Relaxed structures: CoCuGa3

Films of CoCuGa3 with (11-20) faces were cut to different thicknesses. Each has the bulk's composition, and bare surfaces. Indices refer to the conventional cell of the ordered crystal (P3m1). The in-plane lattice was held at the bulk's, and all atoms relaxed.

The (11-20) surface of CoCuGa3 (P3m1), 4.1 Å film, relaxed in PBE (GPAW):
10
Lattice="4.9638 0 0 0 7.1542 0 0 0 15.0604" pbc="T T F"
Ga 4.833 1.297 6.285
Cu 0.715 5.921 6.448
Ga 1.823 3.586 6.493
Ga 3.195 5.849 6.551
Co 4.326 3.616 6.761
Co 4.326 0.039 8.3
Ga 3.195 2.272 8.51
Ga 1.823 0.009 8.567
Cu 0.715 2.344 8.613
Ga 4.833 4.874 8.775

The (11-20) surface of CoCuGa3 (P3m1), 6.2 Å film, relaxed in PBE (GPAW):
15
Lattice="4.9638 0 0 0 7.1542 0 0 0 17.1208" pbc="T T F"
Ga 4.685 1.232 6.391
Ga 1.839 3.546 6.395
Ga 3.217 5.872 6.46
Cu 0.734 5.976 6.517
Co 4.341 3.583 6.587
Ga 1.9 0.022 8.56
Co 4.376 0.062 8.56
Cu 0.763 2.355 8.56
Ga 3.23 2.422 8.56
Ga 4.773 4.8 8.56
Co 4.341 3.583 10.534
Cu 0.734 5.976 10.604
Ga 4.685 1.232 10.73
Ga 1.839 3.546 10.726
Ga 3.217 5.872 10.66

The (11-20) surface of CoCuGa3 (P3m1), 8.2 Å film, relaxed in PBE (GPAW):
20
Lattice="4.9638 0 0 0 7.1542 0 0 0 19.1811" pbc="T T F"
Ga 4.718 1.246 6.367
Ga 1.823 3.536 6.382
Ga 3.215 5.83 6.45
Cu 0.718 5.951 6.512
Co 4.332 3.576 6.607
Ga 1.884 0.021 8.484
Co 4.36 0.049 8.522
Ga 3.225 2.417 8.54
Cu 0.769 2.396 8.611
Ga 4.738 4.787 8.591
Ga 4.738 1.21 10.59
Cu 0.769 5.973 10.57
Ga 3.225 5.994 10.641
Ga 1.884 3.598 10.698
Co 4.36 3.627 10.659
Co 4.332 7.153 12.574
Ga 3.215 2.253 12.731
Cu 0.718 2.374 12.669
Ga 4.718 4.823 12.814
Ga 1.823 7.113 12.799
